Relaxed structures: Pb2HfTiO6

In Pb2HfTiO6, a fraction x of the Ti atoms was replaced by Sn. Every composition used one cell of 20 atoms with 2 of these sites, and the atoms and the lattice relaxed.

Pb2HfTiO6 (Amm2), relaxed in PBE (Quantum ESPRESSO):
{"group": "Amm2", "cell": {"a": 4.048, "b": 8.047, "c": 8.604}, "sites": [["Hf", "2b", 0.5, 0, 0.4745], ["O", "2a", 0, 0, 0.5124], ["O", "2a", 0, 0, 0.998], ["O", "2b", 0.5, 0, 0.2445], ["O", "2b", 0.5, 0, 0.7495], ["O", "4e", 0.5, 0.2397, 0.0027], ["Pb", "4d", 0, 0.2281, 0.1853], ["Ti", "2b", 0.5, 0, 0.9549]]}
